Relaxed structures: RbTaF3

Biaxial strain was applied to RbTaF3 in the (001) plane. Positive strain is tensile. The atoms and the rest of the lattice relaxed, so that the only stress is the imposed one.

RbTaF3 (Pm-3m), relaxed in r2SCAN (our DFT code):
{"group": "Pm-3m", "cell": {"a": 4.309}, "sites": [["F", "3c", 0, 0.5, 0.5], ["Rb", "1a", 0, 0, 0], ["Ta", "1b", 0.5, 0.5, 0.5]]}

RbTaF3 (Pm-3m), relaxed in PBEsol (our DFT code):
{"group": "Pm-3m", "cell": {"a": 4.288}, "sites": [["F", "3c", 0, 0.5, 0.5], ["Rb", "1a", 0, 0, 0], ["Ta", "1b", 0.5, 0.5, 0.5]]}

RbTaF3 (Pm-3m), relaxed in r2SCAN+SOC (our DFT code):
{"group": "Pm-3m", "cell": {"a": 4.318}, "sites": [["F", "3c", 0, 0.5, 0.5], ["Rb", "1a", 0, 0, 0], ["Ta", "1b", 0.5, 0.5, 0.5]]}

RbTaF3 (Pm-3m), relaxed in HSE06 (our DFT code):
{"group": "Pm-3m", "cell": {"a": 4.315}, "sites": [["F", "3c", 0, 0.5, 0.5], ["Rb", "1a", 0, 0, 0], ["Ta", "1b", 0.5, 0.5, 0.5]]}

RbTaF3 (Pm-3m), relaxed in LDA (SIESTA):
{"group": "Pm-3m", "cell": {"a": 4.223}, "sites": [["F", "3c", 0, 0.5, 0.5], ["Rb", "1a", 0, 0, 0], ["Ta", "1b", 0.5, 0.5, 0.5]]}

RbTaF3 (Pm-3m), -0.75% biaxial strain in the (001) plane, relaxed in r2SCAN (our DFT code):
{"group": "P4/mmm", "cell": {"a": 4.276, "c": 4.346}, "sites": [["F", "1c", 0.5, 0.5, 0], ["F", "2e", 0, 0.5, 0.5], ["Rb", "1a", 0, 0, 0], ["Ta", "1d", 0.5, 0.5, 0.5]]}

RbTaF3 (Pm-3m), -0.75% biaxial strain in the (001) plane, relaxed in PBEsol (our DFT code):
{"group": "P4/mmm", "cell": {"a": 4.256, "c": 4.321}, "sites": [["F", "1c", 0.5, 0.5, 0], ["F", "2e", 0, 0.5, 0.5], ["Rb", "1a", 0, 0, 0], ["Ta", "1d", 0.5, 0.5, 0.5]]}

RbTaF3 (Pm-3m), -0.75% biaxial strain in the (001) plane, relaxed in r2SCAN+SOC (our DFT code):
{"group": "P4/mmm", "cell": {"a": 4.285, "c": 4.347}, "sites": [["F", "1c", 0.5, 0.5, 0], ["F", "2e", 0, 0.5, 0.5], ["Rb", "1a", 0, 0, 0], ["Ta", "1d", 0.5, 0.5, 0.5]]}

RbTaF3 (Pm-3m), -0.75% biaxial strain in the (001) plane, relaxed in HSE06 (our DFT code):
{"group": "P4/mmm", "cell": {"a": 4.283, "c": 4.367}, "sites": [["F", "1c", 0.5, 0.5, 0], ["F", "2e", 0, 0.5, 0.5], ["Rb", "1a", 0, 0, 0], ["Ta", "1d", 0.5, 0.5, 0.5]]}

RbTaF3 (Pm-3m), -1.5% biaxial strain in the (001) plane, relaxed in r2SCAN (our DFT code):
{"group": "P4/mmm", "cell": {"a": 4.244, "c": 4.384}, "sites": [["F", "1c", 0.5, 0.5, 0], ["F", "2e", 0, 0.5, 0.5], ["Rb", "1a", 0, 0, 0], ["Ta", "1d", 0.5, 0.5, 0.5]]}

RbTaF3 (Pm-3m), -1.5% biaxial strain in the (001) plane, relaxed in PBEsol (our DFT code):
{"group": "P4/mmm", "cell": {"a": 4.224, "c": 4.356}, "sites": [["F", "1c", 0.5, 0.5, 0], ["F", "2e", 0, 0.5, 0.5], ["Rb", "1a", 0, 0, 0], ["Ta", "1d", 0.5, 0.5, 0.5]]}

RbTaF3 (Pm-3m), -1.5% biaxial strain in the (001) plane, relaxed in r2SCAN+SOC (our DFT code):
{"group": "P4/mmm", "cell": {"a": 4.253, "c": 4.376}, "sites": [["F", "1c", 0.5, 0.5, 0], ["F", "2e", 0, 0.5, 0.5], ["Rb", "1a", 0, 0, 0], ["Ta", "1d", 0.5, 0.5, 0.5]]}

RbTaF3 (Pm-3m), -1.5% biaxial strain in the (001) plane, relaxed in HSE06 (our DFT code):
{"group": "P4/mmm", "cell": {"a": 4.25, "c": 4.489}, "sites": [["F", "1c", 0.5, 0.5, 0], ["F", "2e", 0, 0.5, 0.5], ["Rb", "1a", 0, 0, 0], ["Ta", "1d", 0.5, 0.5, 0.5]]}

RbTaF3 (Pm-3m), -2.25% biaxial strain in the (001) plane, relaxed in r2SCAN (our DFT code):
{"group": "P4/mmm", "cell": {"a": 4.212, "c": 4.42}, "sites": [["F", "1c", 0.5, 0.5, 0], ["F", "2e", 0, 0.5, 0.5], ["Rb", "1a", 0, 0, 0], ["Ta", "1d", 0.5, 0.5, 0.5]]}

RbTaF3 (Pm-3m), -2.25% biaxial strain in the (001) plane, relaxed in PBEsol (our DFT code):
{"group": "P4/mmm", "cell": {"a": 4.191, "c": 4.393}, "sites": [["F", "1c", 0.5, 0.5, 0], ["F", "2e", 0, 0.5, 0.5], ["Rb", "1a", 0, 0, 0], ["Ta", "1d", 0.5, 0.5, 0.5]]}

RbTaF3 (Pm-3m), -2.25% biaxial strain in the (001) plane, relaxed in r2SCAN+SOC (our DFT code):
{"group": "P4/mmm", "cell": {"a": 4.221, "c": 4.406}, "sites": [["F", "1c", 0.5, 0.5, 0], ["F", "2e", 0, 0.5, 0.5], ["Rb", "1a", 0, 0, 0], ["Ta", "1d", 0.5, 0.5, 0.5]]}

RbTaF3 (Pm-3m), -2.25% biaxial strain in the (001) plane, relaxed in HSE06 (our DFT code):
{"group": "P4/mmm", "cell": {"a": 4.218, "c": 4.517}, "sites": [["F", "1c", 0.5, 0.5, 0], ["F", "2e", 0, 0.5, 0.5], ["Rb", "1a", 0, 0, 0], ["Ta", "1d", 0.5, 0.5, 0.5]]}

RbTaF3 (Pm-3m), -2.25% biaxial strain in the (001) plane, relaxed in LDA (SIESTA):
{"group": "P4/mmm", "cell": {"a": 4.128, "c": 4.304}, "sites": [["F", "1c", 0.5, 0.5, 0], ["F", "2e", 0, 0.5, 0.5], ["Rb", "1a", 0, 0, 0], ["Ta", "1d", 0.5, 0.5, 0.5]]}

RbTaF3 (Pm-3m), -2.25% biaxial strain in the (001) plane, other dimensions held, relaxed in r2SCAN (our DFT code):
{"group": "P4/mmm", "cell": {"a": 4.212, "c": 4.309}, "sites": [["F", "1c", 0.5, 0.5, 0], ["F", "2e", 0, 0.5, 0.5], ["Rb", "1a", 0, 0, 0], ["Ta", "1d", 0.5, 0.5, 0.5]]}

RbTaF3 (Pm-3m), -2.25% biaxial strain in the (001) plane, other dimensions held, relaxed in PBEsol (our DFT code):
{"group": "P4/mmm", "cell": {"a": 4.191, "c": 4.288}, "sites": [["F", "1c", 0.5, 0.5, 0], ["F", "2e", 0, 0.5, 0.5], ["Rb", "1a", 0, 0, 0], ["Ta", "1d", 0.5, 0.5, 0.5]]}

RbTaF3 (Pm-3m), -2.25% biaxial strain in the (001) plane, other dimensions held, relaxed in r2SCAN+SOC (our DFT code):
{"group": "P4/mmm", "cell": {"a": 4.221, "c": 4.318}, "sites": [["F", "1c", 0.5, 0.5, 0], ["F", "2e", 0, 0.5, 0.5], ["Rb", "1a", 0, 0, 0], ["Ta", "1d", 0.5, 0.5, 0.5]]}

RbTaF3 (Pm-3m), -2.25% biaxial strain in the (001) plane, other dimensions held, relaxed in HSE06 (our DFT code):
{"group": "P4/mmm", "cell": {"a": 4.218, "c": 4.315}, "sites": [["F", "1c", 0.5, 0.5, 0], ["F", "2e", 0, 0.5, 0.5], ["Rb", "1a", 0, 0, 0], ["Ta", "1d", 0.5, 0.5, 0.5]]}
